Crystal record: ZrVPt2Se8 (P2/m)

The starting structure is that of PtSe2 (P-3m1), with 1/4 of the Pt replaced by Zr and 1/4 of the Pt replaced by V in one ordered arrangement.

How was it computed?
Our DFT code relaxed the cell in r2SCAN+rVV10, with our DFT code's soft PAW datasets, plane waves to 500 eV, Gaussian smearing of 0.1 eV. That geometry also served for the hybrid HSE06 (our DFT code).

Computing times, on virtual CPUs of a shared AMD EPYC server
Method | k-points | One run
r2SCAN+rVV10 (our DFT code) | 5×8×3 | 2.1 min on 2 CPUs
r2SCAN+rVV10 (VASP) | 5×8×3 | not given
r2SCAN (our DFT code) | 5×8×3 | 92 s on 2 CPUs
HSE06 (our DFT code) | 5×8×3 | 2.3 min on 16 CPUs
PBEsol+DMFT (w2dynamics) | 10×6×4 | not given
One run is the wall time to compute the 12-atom cell from scratch, at fixed geometry with those k-points, plus any analysis of its bands, orbitals and charges, which differs between methods. DMFT's k-points and times are for primitive cells, which can have fewer atoms, and one run covers its bands and all the iterations of its loop.

A machine-learned potential finds that this structure, once disturbed, distorts and gains at least 20 meV per atom. r2SCAN+rVV10 tends to overstate a metal's moments. HSE06 tends to make a metal's bands too wide and its moments too large, so a GGA is often nearer to measurement. The density of states is a broadened average over interpolated bands, and can be 20% or more from the value at the Fermi level itself. Bulk ZrVPt2Se8 was computed with parallel spins. At its relaxed geometry under rVV10, the lower of two antiparallel starts ends within 15 meV per magnetic atom, so the true order is left open.

Where are the atoms?
The crystal is monoclinic (P2/m). Its primitive cell in JSON:
{"lattice_angstrom": [[6.2183, 0.0, -0.0835], [0.0, 3.6715, 0.0], [-0.15, 0.0, 11.7814]], "species": ["V", "Se", "Se", "Se", "Se", "Se", "Se", "Se", "Se", "Zr", "Pt", "Pt"], "fractional": [[0.0, 0.0, 0.5], [0.8307, 0.5, 0.3807], [0.1485, 0.5, 0.1283], [0.8515, 0.5, 0.8717], [0.1693, 0.5, 0.6193], [0.3347, 0.0, 0.3807], [0.6826, 0.0, 0.1357], [0.3174, 0.0, 0.8643], [0.6653, 0.0, 0.6193], [0.5, 0.5, 0.0], [0.0, 0.0, 0.0], [0.5, 0.5, 0.5]]}

What does the calculation predict?
Property | Method and value
Formation energy (eV/atom) | r2SCAN+rVV10 gives −0.732
Spin moment per atom (μB) | r2SCAN+rVV10 gives 0.09, HSE06 gives 0.10
Volume per atom (Å³) | r2SCAN+rVV10 gives 22.41
Density of states within 0.4 eV of E_F (states/eV per atom) | r2SCAN+rVV10 gives 0.33, HSE06 gives 0.24

It has no band gap in r2SCAN+rVV10, and the states at the Fermi level are mainly Se p and V d. It has none in HSE06 either. Dynamical mean-field theory (PBEsol+DMFT in w2dynamics; U = 4.9 eV and J = 0.64 eV on V d; a static U of 3 eV on Se p) describes the paramagnet at 600 K. Such results depend on U and J, and some true Mott insulators stay metals. The paramagnet is a metal whose quasiparticles are damped, so its mass enhancement is rough. It has a mass enhancement of 2.3 and unscreened d moments of up to 1.3 μB.